Relaxed structures: BaGa2Se4

In BaGa2Se4, a fraction x of the Ga atoms was replaced by Al. Every composition used one cell of 14 atoms with 4 of these sites, and the atoms and the lattice relaxed.

Ba2AlGa3Se8 (Pm), relaxed in PBEsol:
{"group": "Pm", "cell": {"a": 6.229, "b": 11.264, "c": 6.405, "beta": 119.01}, "sites": [["Al", "1a", 0.2592, 0, 0.517], ["Ba", "2c", 0.9986, 0.25, 0.9985], ["Ga", "1a", 0.7454, 0, 0.4857], ["Ga", "1b", 0.2568, 0.5, 0.5145], ["Ga", "1b", 0.739, 0.5, 0.4826], ["Se", "1a", 0.3249, 0, 0.1732], ["Se", "1a", 0.6763, 0, 0.8309], ["Se", "1b", 0.1511, 0.5, 0.8292], ["Se", "1b", 0.8448, 0.5, 0.1679], ["Se", "2c", 0.0049, 0.1645, 0.5023], ["Se", "2c", 0.4978, 0.3349, 0.4987]]}

BaAlGaSe4 (Ama2), relaxed in PBEsol:
{"group": "Ama2", "cell": {"a": 11.275, "b": 11.216, "c": 6.208}, "sites": [["Al", "4b", 0.25, 0.2409, 0.4994], ["Ba", "4a", 0, 0, 0.9987], ["Ga", "4b", 0.25, 0.2562, 0.0011], ["Se", "4b", 0.25, 0.0837, 0.7596], ["Se", "4b", 0.25, 0.4128, 0.7368], ["Se", "8c", 0.0855, 0.2482, 0.2522]]}
